Relaxed structures: InSbSe3

In a sheet of InSbSe3, a fraction x of the Se atoms was replaced by Te. Every composition used one cell of 10 atoms with 6 of these sites, and the atoms and the in-plane lattice relaxed.

A sheet of InSbSe3, relaxed in PBEsol (VASP):
10
Lattice="0 6.9021 0 -3.9895 0 0 0 0 19.5572" pbc="T T F"
Se -1.995 1.148 6.519
Se 0 4.599 6.519
In 0 2.298 7.839
In -1.995 5.749 7.839
Se 0 0.003 9.643
Se -1.995 3.454 9.643
Sb -1.995 1.15 11.504
Sb 0 4.601 11.504
Se 0 2.303 13.048
Se -1.995 5.754 13.048

A sheet of InSbTeSe2, relaxed in PBEsol (VASP):
10
Lattice="0 7.0302 0 -4.0843 0 0 0 0 19.725" pbc="T T F"
Te 0 4.677 6.404
Se -2.042 1.148 6.672
In 0 2.298 7.937
In -2.042 5.861 7.966
Se 0 0.011 9.731
Se -2.042 3.547 9.734
Sb 0 4.714 11.534
Sb -2.042 1.153 11.559
Se -2.042 5.883 13.047
Te 0 2.343 13.325

A sheet of In2Sb2Te5Se, relaxed in PBEsol (VASP):
10
Lattice="0 7.3853 0 -4.1646 0 0 0 0 19.9917" pbc="T T F"
Te -2.082 1.258 6.544
Te 0 5.202 6.498
In 0 2.715 7.788
In -2.082 6.284 8.185
Te -2.082 3.579 9.835
Se 0 7.187 9.968
Sb -2.082 1.113 11.746
Sb 0 4.902 11.742
Te 0 2.326 13.423
Te -2.082 6.053 13.486
